Relaxed structures: MoRu3

Films of MoRu3 with (0001) faces were cut to different thicknesses. Each has the bulk's composition, and bare surfaces. The in-plane lattice was held at the bulk's, and all atoms relaxed.

MoRu3 (P63/mmc), relaxed in LDA (Quantum ESPRESSO):
{"group": "P6_3/mmc", "cell": {"a": 5.402, "c": 4.285}, "sites": [["Mo", "2d", "1/3", "2/3", 0.75], ["Ru", "6h", 0.1664, 0.3328, 0.25]]}

The (0001) surface of MoRu3 (P63/mmc), 6.4 Å film, relaxed in LDA (Quantum ESPRESSO):
12
Lattice="5.4019 0 0 -2.701 4.6782 0 0 0 17.2848" pbc="T T F"
Ru 1.352 0.781 6.578
Ru 4.049 0.781 6.578
Mo 0 3.119 6.625
Ru 2.701 3.116 6.578
Ru 0 1.556 8.642
Mo 2.701 1.559 8.642
Ru -1.353 3.9 8.642
Ru 1.353 3.9 8.642
Ru 1.352 0.781 10.707
Ru 4.049 0.781 10.707
Mo 0 3.119 10.66
Ru 2.701 3.116 10.707

The (0001) surface of MoRu3 (P63/mmc), 6.4 Å film, relaxed in PBE (our DFT code):
12
Lattice="5.494 0 0 -2.747 4.7579 0 0 0 17.2848" pbc="T T F"
Ru 1.377 0.795 6.544
Ru 4.117 0.795 6.544
Ru 2.747 3.168 6.544
Mo 0 3.172 6.603
Ru 0 1.584 8.642
Mo 2.747 1.586 8.642
Ru -1.375 3.966 8.642
Ru 1.375 3.966 8.642
Ru 1.377 0.795 10.741
Ru 4.117 0.795 10.741
Mo 0 3.172 10.682
Ru 2.747 3.168 10.741

The (0001) surface of MoRu3 (P63/mmc), 6.4 Å film, relaxed in r2SCAN (our DFT code):
12
Lattice="5.4613 0 0 -2.7307 4.7297 0 0 0 17.2848" pbc="T T F"
Ru 1.367 0.789 6.559
Ru 4.094 0.789 6.559
Mo 0 3.153 6.619
Ru 2.731 3.151 6.559
Ru 0 1.577 8.642
Mo 2.731 1.577 8.642
Ru -1.365 3.941 8.642
Ru 1.365 3.941 8.642
Ru 1.367 0.789 10.726
Ru 4.094 0.789 10.726
Mo 0 3.153 10.666
Ru 2.731 3.151 10.726

The (0001) surface of MoRu3 (P63/mmc), 8.6 Å film, relaxed in LDA (Quantum ESPRESSO):
16
Lattice="5.4019 0 0 -2.701 4.6782 0 0 0 19.4272" pbc="T T F"
Ru 1.355 0.782 6.563
Ru 4.047 0.782 6.563
Mo 0 3.119 6.634
Ru 2.701 3.114 6.563
Ru 0 1.573 8.623
Mo 2.701 1.559 8.568
Ru -1.339 3.892 8.623
Ru 1.339 3.892 8.623
Ru 1.362 0.786 10.805
Ru 4.04 0.786 10.805
Ru 2.701 3.106 10.805
Mo 0 3.119 10.859
Mo 2.701 1.559 12.794
Ru 0 1.565 12.864
Ru -1.346 3.896 12.864
Ru 1.346 3.896 12.864

The (0001) surface of MoRu3 (P63/mmc), 8.6 Å film, relaxed in PBE (our DFT code):
16
Lattice="5.494 0 0 -2.747 4.7579 0 0 0 19.4272" pbc="T T F"
Ru 1.379 0.796 6.511
Ru 4.115 0.796 6.511
Ru 2.747 3.166 6.511
Mo 0 3.172 6.593
Mo 2.747 1.586 8.543
Ru 0 1.602 8.602
Ru -1.36 3.957 8.602
Ru 1.36 3.957 8.602
Ru 1.387 0.801 10.825
Ru 4.107 0.801 10.825
Ru 2.747 3.156 10.825
Mo 0 3.172 10.885
Mo 2.747 1.586 12.834
Ru 0 1.592 12.916
Ru -1.368 3.962 12.916
Ru 1.368 3.962 12.916

The (0001) surface of MoRu3 (P63/mmc), 8.6 Å film, relaxed in r2SCAN (our DFT code):
16
Lattice="5.4613 0 0 -2.7307 4.7297 0 0 0 19.4272" pbc="T T F"
Ru 1.369 0.79 6.531
Ru 4.092 0.79 6.531
Ru 2.731 3.149 6.531
Mo 0 3.153 6.615
Mo 2.731 1.577 8.546
Ru 0 1.594 8.608
Ru -1.35 3.933 8.608
Ru 1.35 3.933 8.608
Ru 1.381 0.797 10.819
Ru 4.081 0.797 10.819
Ru 2.731 3.135 10.819
Mo 0 3.153 10.881
Mo 2.731 1.577 12.812
Ru 0 1.581 12.896
Ru -1.362 3.939 12.896
Ru 1.362 3.939 12.896

The (0001) surface of MoRu3 (P63/mmc), 10.7 Å film, relaxed in LDA (Quantum ESPRESSO):
20
Lattice="5.4019 0 0 -2.701 4.6782 0 0 0 21.5695" pbc="T T F"
Ru 1.352 0.781 6.577
Ru 4.05 0.781 6.577
Mo 0 3.119 6.636
Ru 2.701 3.117 6.577
Ru 0 1.56 8.615
Mo 2.701 1.559 8.646
Ru -1.35 3.898 8.615
Ru 1.35 3.898 8.615
Ru 1.345 0.776 10.785
Ru 4.057 0.776 10.785
Mo 0 3.119 10.785
Ru 2.701 3.125 10.785
Mo 2.701 1.559 12.923
Ru 0 1.56 12.955
Ru -1.35 3.898 12.955
Ru 1.35 3.898 12.955
Mo 0 3.119 14.934
Ru 1.352 0.781 14.993
Ru 4.05 0.781 14.993
Ru 2.701 3.117 14.993

The (0001) surface of MoRu3 (P63/mmc), 10.7 Å film, relaxed in PBE (our DFT code):
20
Lattice="5.494 0 0 -2.747 4.7579 0 0 0 21.5695" pbc="T T F"
Ru 1.376 0.795 6.507
Ru 4.118 0.795 6.507
Ru 2.747 3.169 6.507
Mo 0 3.172 6.579
Ru 0 1.588 8.578
Mo 2.747 1.586 8.609
Ru -1.372 3.964 8.578
Ru 1.372 3.964 8.578
Ru 1.369 0.79 10.785
Ru 4.125 0.79 10.785
Mo 0 3.172 10.785
Ru 2.747 3.177 10.785
Ru 0 1.588 12.992
Mo 2.747 1.586 12.96
Ru -1.372 3.964 12.992
Ru 1.372 3.964 12.992
Mo 0 3.172 14.99
Ru 1.376 0.795 15.062
Ru 4.118 0.795 15.062
Ru 2.747 3.169 15.062

The (0001) surface of MoRu3 (P63/mmc), 10.7 Å film, relaxed in r2SCAN (our DFT code):
20
Lattice="5.4613 0 0 -2.7307 4.7297 0 0 0 21.5695" pbc="T T F"
Ru 1.366 0.789 6.533
Ru 4.095 0.789 6.533
Ru 2.731 3.152 6.533
Mo 0 3.153 6.608
Ru 0 1.579 8.589
Mo 2.731 1.577 8.624
Ru -1.363 3.94 8.589
Ru 1.363 3.94 8.589
Ru 1.361 0.786 10.785
Ru 4.101 0.786 10.785
Mo 0 3.153 10.785
Ru 2.731 3.158 10.785
Mo 2.731 1.577 12.945
Ru 0 1.579 12.981
Ru -1.363 3.94 12.981
Ru 1.363 3.94 12.981
Ru 1.366 0.789 15.037
Ru 4.095 0.789 15.037
Mo 0 3.153 14.962
Ru 2.731 3.152 15.037

The (0001) surface of MoRu3 (P63/mmc), 12.9 Å film, relaxed in LDA (Quantum ESPRESSO):
24
Lattice="5.4019 0 0 -2.701 4.6782 0 0 0 23.7119" pbc="T T F"
Ru 1.348 0.778 6.566
Ru 4.054 0.778 6.566
Mo 0 3.119 6.627
Ru 2.701 3.122 6.566
Ru 0 1.571 8.604
Mo 2.701 1.559 8.628
Ru -1.341 3.893 8.604
Ru 1.341 3.893 8.604
Ru 1.344 0.776 10.772
Ru 4.058 0.776 10.772
Ru 2.701 3.126 10.772
Mo 0 3.119 10.866
Mo 2.701 1.559 12.846
Ru 0 1.552 12.94
Ru -1.357 3.902 12.94
Ru 1.357 3.902 12.94
Ru 1.36 0.785 15.108
Ru 4.042 0.785 15.108
Mo 0 3.119 15.084
Ru 2.701 3.108 15.108
Ru 0 1.556 17.146
Mo 2.701 1.559 17.085
Ru -1.353 3.9 17.146
Ru 1.353 3.9 17.146

The (0001) surface of MoRu3 (P63/mmc), 12.9 Å film, relaxed in PBE (our DFT code):
24
Lattice="5.494 0 0 -2.747 4.7579 0 0 0 23.7119" pbc="T T F"
Ru 1.372 0.792 6.48
Ru 4.122 0.792 6.48
Ru 2.747 3.173 6.48
Mo 0 3.172 6.552
Ru 0 1.599 8.55
Mo 2.747 1.586 8.57
Ru -1.362 3.958 8.55
Ru 1.362 3.958 8.55
Ru 1.369 0.79 10.755
Ru 4.125 0.79 10.755
Ru 2.747 3.178 10.755
Mo 0 3.172 10.854
Mo 2.747 1.586 12.858
Ru 0 1.58 12.957
Ru -1.378 3.968 12.957
Ru 1.378 3.968 12.957
Mo 0 3.172 15.142
Ru 1.385 0.8 15.162
Ru 4.109 0.8 15.162
Ru 2.747 3.159 15.162
Ru 0 1.585 17.232
Mo 2.747 1.586 17.16
Ru -1.375 3.966 17.232
Ru 1.375 3.966 17.232

The (0001) surface of MoRu3 (P63/mmc), 12.9 Å film, relaxed in r2SCAN (our DFT code):
24
Lattice="5.4613 0 0 -2.7307 4.7297 0 0 0 23.7119" pbc="T T F"
Ru 1.362 0.786 6.512
Ru 4.099 0.786 6.512
Ru 2.731 3.157 6.512
Mo 0 3.153 6.589
Ru 0 1.59 8.569
Mo 2.731 1.577 8.594
Ru -1.354 3.935 8.569
Ru 1.354 3.935 8.569
Ru 1.361 0.786 10.759
Ru 4.101 0.786 10.759
Ru 2.731 3.159 10.759
Mo 0 3.153 10.864
Mo 2.731 1.577 12.848
Ru 0 1.571 12.953
Ru -1.37 3.944 12.953
Ru 1.37 3.944 12.953
Ru 1.377 0.795 15.143
Ru 4.084 0.795 15.143
Ru 2.731 3.139 15.143
Mo 0 3.153 15.118
Mo 2.731 1.577 17.123
Ru 0 1.573 17.2
Ru -1.369 3.943 17.2
Ru 1.369 3.943 17.2
